Relaxed structures: Ba3HfTi2O9

In Ba3HfTi2O9, every Ti atom was replaced by Zr or Sn. Each began in the structure of Ba3HfTi2O9, and the atoms and the lattice relaxed within its symmetry.

Ba3HfTi2O9 (Cmm2), relaxed in PBEsol (VASP):
{"group": "Cmm2", "cell": {"a": 5.673, "b": 17.022, "c": 4.113}, "sites": [["Ba", "2b", 0, 0.5, 0.9984], ["Ba", "4e", 0, 0.1695, 0.993], ["Hf", "2a", 0, 0, 0.5051], ["O", "2a", 0, 0, 0.0081], ["O", "4c", 0.25, 0.25, 0.5153], ["O", "4e", 0, 0.3316, 0.0287], ["O", "8f", 0.2421, 0.4137, 0.5135], ["Ti", "4e", 0, 0.3319, 0.4734]]}

Ba3HfZr2O9 (Cmmm), relaxed in PBEsol (VASP):
{"group": "Cmmm", "cell": {"a": 5.898, "b": 17.694, "c": 4.17}, "sites": [["Ba", "2b", 0, 0.5, 0], ["Ba", "4i", 0, 0.1662, 0], ["Hf", "2d", 0, 0, 0.5], ["O", "2a", 0, 0, 0], ["O", "4f", 0.25, 0.25, 0.5], ["O", "4i", 0, 0.334, 0], ["O", "8q", 0.2483, 0.0827, 0.5], ["Zr", "4j", 0, 0.3338, 0.5]]}

Ba3HfSn2O9 (Cmmm), relaxed in PBEsol (VASP):
{"group": "Cmmm", "cell": {"a": 5.834, "b": 17.5, "c": 4.143}, "sites": [["Ba", "2b", 0, 0.5, 0], ["Ba", "4i", 0, 0.1679, 0], ["Hf", "2d", 0, 0, 0.5], ["O", "2a", 0, 0, 0], ["O", "4f", 0.25, 0.25, 0.5], ["O", "4i", 0, 0.3336, 0], ["O", "8q", 0.25, 0.4168, 0.5], ["Sn", "4j", 0, 0.3338, 0.5]]}

Ba3HfZr2O9 (Cmm2), held on the lattice of Ba3HfTi2O9, relaxed in PBEsol (VASP):
{"group": "Cmm2", "cell": {"a": 5.673, "b": 17.021, "c": 4.116}, "sites": [["Ba", "2b", 0, 0.5, 0.0056], ["Ba", "4e", 0, 0.1666, 0.0056], ["Hf", "2a", 0, 0, 0.5057], ["O", "2a", 0, 0, 0.0058], ["O", "4c", 0.25, 0.25, 0.5059], ["O", "4e", 0, 0.3337, 0.0057], ["O", "8f", 0.2486, 0.0828, 0.5059], ["Zr", "4e", 0, 0.3338, 0.5057]]}
